Relaxed structures: Si4GeC2Sn

Biaxial strain was applied to Si4GeC2Sn in the (100) plane. Positive strain is tensile. Indices refer to the conventional cell of the ordered crystal (Pm). The atoms and the rest of the lattice relaxed, so that the only stress is the imposed one.

Si4GeC2Sn (Pm), relaxed in PBEsol (VASP):
{"group": "Pm", "cell": {"a": 6.023, "b": 3.352, "c": 6.378, "beta": 90.13}, "sites": [["C", "1a", 0.5109, 0, 0.1617], ["C", "1b", 0.9414, 0.5, 0.6601], ["Ge", "1a", 0.0658, 0, 0.7925], ["Si", "1a", 0.4603, 0, 0.8619], ["Si", "1b", 0.0715, 0.5, 0.397], ["Si", "1b", 0.4491, 0.5, 0.3139], ["Si", "1b", 0.6214, 0.5, 0.6573], ["Sn", "1a", 0.8796, 0, 0.1556]]}

Si4GeC2Sn (Pm), relaxed in optB88-vdW (SIESTA):
{"group": "Pm", "cell": {"a": 6.09, "b": 3.514, "c": 6.394, "beta": 90.3}, "sites": [["C", "1a", 0.5129, 0, 0.8377], ["C", "1b", 0.9419, 0.5, 0.3408], ["Ge", "1a", 0.0653, 0, 0.2067], ["Si", "1a", 0.4635, 0, 0.1417], ["Si", "1b", 0.0654, 0.5, 0.6106], ["Si", "1b", 0.4472, 0.5, 0.6863], ["Si", "1b", 0.6197, 0.5, 0.3378], ["Sn", "1a", 0.8842, 0, 0.8384]]}

Si4GeC2Sn (Pm), +1.5% biaxial strain in the (100) plane, relaxed in PBEsol (VASP):
{"group": "Pm", "cell": {"a": 5.973, "b": 3.365, "c": 6.508, "beta": 90.02}, "sites": [["C", "1a", 0.5113, 0, 0.1609], ["C", "1b", 0.941, 0.5, 0.6596], ["Ge", "1a", 0.0645, 0, 0.7919], ["Si", "1a", 0.4615, 0, 0.8643], ["Si", "1b", 0.0696, 0.5, 0.3991], ["Si", "1b", 0.4501, 0.5, 0.3133], ["Si", "1b", 0.6181, 0.5, 0.6561], ["Sn", "1a", 0.8838, 0, 0.1549]]}

Si4GeC2Sn (Pm), +1.5% biaxial strain in the (100) plane, relaxed in optB88-vdW (SIESTA):
{"group": "Pm", "cell": {"a": 6.054, "b": 3.567, "c": 6.49, "beta": 90.4}, "sites": [["C", "1a", 0.5133, 0, 0.8383], ["C", "1b", 0.9423, 0.5, 0.3414], ["Ge", "1a", 0.0644, 0, 0.2073], ["Si", "1a", 0.4651, 0, 0.1406], ["Si", "1b", 0.0622, 0.5, 0.6107], ["Si", "1b", 0.4472, 0.5, 0.6872], ["Si", "1b", 0.6179, 0.5, 0.3366], ["Sn", "1a", 0.8877, 0, 0.8379]]}

Si4GeC2Sn (Pm), +3% biaxial strain in the (100) plane, relaxed in PBEsol (VASP):
{"group": "Pm", "cell": {"a": 5.921, "b": 3.415, "c": 6.604, "beta": 90.18}, "sites": [["C", "1a", 0.5114, 0, 0.8393], ["C", "1b", 0.9416, 0.5, 0.3409], ["Ge", "1a", 0.0637, 0, 0.2094], ["Si", "1a", 0.4639, 0, 0.1351], ["Si", "1b", 0.0659, 0.5, 0.6014], ["Si", "1b", 0.4506, 0.5, 0.6871], ["Si", "1b", 0.6153, 0.5, 0.342], ["Sn", "1a", 0.8876, 0, 0.8447]]}

Si4GeC2Sn (Pm), +3% biaxial strain in the (100) plane, relaxed in optB88-vdW (SIESTA):
{"group": "Pm", "cell": {"a": 6.023, "b": 3.619, "c": 6.586, "beta": 90.49}, "sites": [["C", "1a", 0.5134, 0, 0.8393], ["C", "1b", 0.9429, 0.5, 0.3421], ["Ge", "1a", 0.0638, 0, 0.2077], ["Si", "1a", 0.4667, 0, 0.1399], ["Si", "1b", 0.0593, 0.5, 0.6105], ["Si", "1b", 0.4469, 0.5, 0.6881], ["Si", "1b", 0.6166, 0.5, 0.3353], ["Sn", "1a", 0.8904, 0, 0.8371]]}

Si4GeC2Sn (Pm), +4.5% biaxial strain in the (100) plane, relaxed in PBEsol (VASP):
{"group": "Pm", "cell": {"a": 5.877, "b": 3.465, "c": 6.701, "beta": 90.34}, "sites": [["C", "1a", 0.511, 0, 0.8398], ["C", "1b", 0.9428, 0.5, 0.3416], ["Ge", "1a", 0.0632, 0, 0.2103], ["Si", "1a", 0.4662, 0, 0.1344], ["Si", "1b", 0.0621, 0.5, 0.602], ["Si", "1b", 0.4505, 0.5, 0.6881], ["Si", "1b", 0.6136, 0.5, 0.3397], ["Sn", "1a", 0.8905, 0, 0.8442]]}

Si4GeC2Sn (Pm), +4.5% biaxial strain in the (100) plane, relaxed in optB88-vdW (SIESTA):
{"group": "Pm", "cell": {"a": 5.996, "b": 3.672, "c": 6.682, "beta": 90.58}, "sites": [["C", "1a", 0.5132, 0, 0.8404], ["C", "1b", 0.9437, 0.5, 0.343], ["Ge", "1a", 0.0634, 0, 0.2078], ["Si", "1a", 0.4683, 0, 0.1392], ["Si", "1b", 0.0565, 0.5, 0.6104], ["Si", "1b", 0.4466, 0.5, 0.6891], ["Si", "1b", 0.6157, 0.5, 0.3339], ["Sn", "1a", 0.8927, 0, 0.8363]]}

Si4GeC2Sn (Pm), +4.5% biaxial strain in the (100) plane, other dimensions held, relaxed in PBEsol (VASP):
{"group": "Pm", "cell": {"a": 6.034, "b": 3.465, "c": 6.701, "beta": 90.26}, "sites": [["C", "1a", 0.5125, 0, 0.1603], ["C", "1b", 0.9418, 0.5, 0.6574], ["Ge", "1a", 0.0631, 0, 0.791], ["Si", "1a", 0.4655, 0, 0.8637], ["Si", "1b", 0.065, 0.5, 0.3985], ["Si", "1b", 0.4493, 0.5, 0.3124], ["Si", "1b", 0.6172, 0.5, 0.6604], ["Sn", "1a", 0.8857, 0, 0.1562]]}

Si4GeC2Sn (Pm), +4.5% biaxial strain in the (100) plane, other dimensions held, relaxed in optB88-vdW (SIESTA):
{"group": "Pm", "cell": {"a": 6.09, "b": 3.672, "c": 6.682, "beta": 90.3}, "sites": [["C", "1a", 0.5144, 0, 0.8402], ["C", "1b", 0.9428, 0.5, 0.3436], ["Ge", "1a", 0.0634, 0, 0.207], ["Si", "1a", 0.4682, 0, 0.14], ["Si", "1b", 0.0574, 0.5, 0.6105], ["Si", "1b", 0.4459, 0.5, 0.6885], ["Si", "1b", 0.6175, 0.5, 0.334], ["Sn", "1a", 0.8905, 0, 0.8361]]}
